RuCo2Ni (P2/m)

This crystal was derived from RuCo2Pt (P2/m; itself made from Co by substitution) by replacing Pt by Ni.

The geometry is from PBE (VASP, 450 eV cutoff) under symmetry constraints. Single-point runs followed with TPSS (VASP) and all-electron LDA (VWN) (FLEUR). Values from the machine-learned potential PET-OMat-S follow a separate relaxation.

Computing times, on virtual CPUs of a shared server
Method | k-points | One run
PBE (VASP) | 8×14×4 | not given
LDA (VWN) (FLEUR) | 8×14×4 | 16 min on 6 CPUs
TPSS (VASP) | 8×14×4 | not given
PET-OMat-S | n/a | under 1 s on 1 CPU
One run is the wall time to compute the 8-atom cell from scratch, at fixed geometry with those k-points, plus any analysis of its bands, orbitals and charges, which differs between methods.

The density of states is a broadened average over interpolated bands, and can be 20% or more from the value at the Fermi level itself. The spins were started parallel, and another order may lie lower. The k-mesh alone can make changes of about 3% in the density of states, so its trend here is hardly resolved.

Property | Method and value
Formation energy (eV/atom) | PBE gives 0.134, PET-OMat-S gives 0.138
Spin moment per atom (μB) | PBE gives 0.97, TPSS gives 1.07, LDA (VWN) gives 0.84
Volume per atom (Å³) | PBE gives 11.73, PET-OMat-S gives 11.66
Bulk modulus (GPa) | PET-OMat-S gives 181
Density of states within 0.4 eV of E_F (states/eV per atom) | PBE gives 1.44, TPSS gives 1.33, LDA (VWN) gives 1.54

It has no band gap in PBE, and the states at the Fermi level are mainly Co d, Ru d and Ni d.

At 0 K, PET-OMat-S finds no imaginary vibration in a supercell of 64 atoms. In PBE it is unstable against its elements.

The crystal is monoclinic (P2/m). Its primitive cell in fractional coordinates:
a, b, c = 4.428, 2.534, 8.482 Å; α, β, γ = 90°, 99.67°, 90°
Co 0 0 0
Co 0.7518 0.5 0.752
Co 0.2482 0.5 0.248
Co 0.5 0.5 0
Ru 0.2514 0 0.7515
Ru 0.7486 0 0.2485
Ni 0.5 0 0.5
Ni 0 0.5 0.5